Crystal record: AsNbO4 (P-1)

This crystal was modelled from BiNbO4 (P-1) by replacing Bi by As.

Structure relaxed by r2SCAN in our DFT code. Also run on that structure: the hybrid HSE06@PBE (GPAW). Relaxed separately: PBEsol (our DFT code).

Computing times, on virtual CPUs of a shared Intel Xeon (Granite Rapids) server
Method | k-points | One run
r2SCAN (our DFT code) | 4×3×3 | 2.8 min on 2 CPUs
PBEsol (our DFT code) | 4×3×3 | 2.8 min on 1 CPU
TPSS (VASP) | 4×3×3 | not given
HSE06@PBE (GPAW) | 2×2×2 | not given
One run is the wall time to compute the 24-atom cell from scratch, at fixed geometry with those k-points, plus any analysis of its bands, orbitals and charges, which differs between methods.

data_AsNbO4
_symmetry_space_group_name_H-M 'P-1'
_symmetry_Int_Tables_number 2
_cell_length_a 5.439
_cell_length_b 7.596
_cell_length_c 8.229
_cell_angle_alpha 102.6
_cell_angle_beta 91.48
_cell_angle_gamma 92.86
loop_
_atom_site_label
_atom_site_fract_x
_atom_site_fract_y
_atom_site_fract_z
O1 0.0219 0.9212 0.3133
O2 0.0706 0.5511 0.2463
O3 0.7305 0.6632 0.0477
O4 0.4876 0.1609 0.6798
O5 0.555 0.4617 0.2857
O6 0.3979 0.1026 0.1756
O7 0.9353 0.1934 0.1697
O8 0.1483 0.2783 0.4587
Nb1 0.2464 0.3323 0.1697
Nb2 0.2337 0.337 0.6952
As1 0.871 0.1397 0.3623
As2 0.295 0.8781 0.1696

As has 3 O at 1.76 to 1.92 Å.

At 0 K, r2SCAN finds no imaginary vibration at the zone centre.

Property | r2SCAN | HSE06@PBE | PBEsol
Band gap (eV) | 2.61 | 3.83 | 2.30
Formation energy (eV/atom) | −2.196 | n/a | −2.081
Volume per atom (Å³) | 13.80 | n/a | 13.43
Mean static permittivity | 19.0 | n/a | 22.3
Bulk modulus (GPa) | n/a | n/a | 43
Harmonic-mean electron mass (m_e) | n/a | n/a | 1.520

In r2SCAN the gap is direct; the conduction edge is mainly Nb d.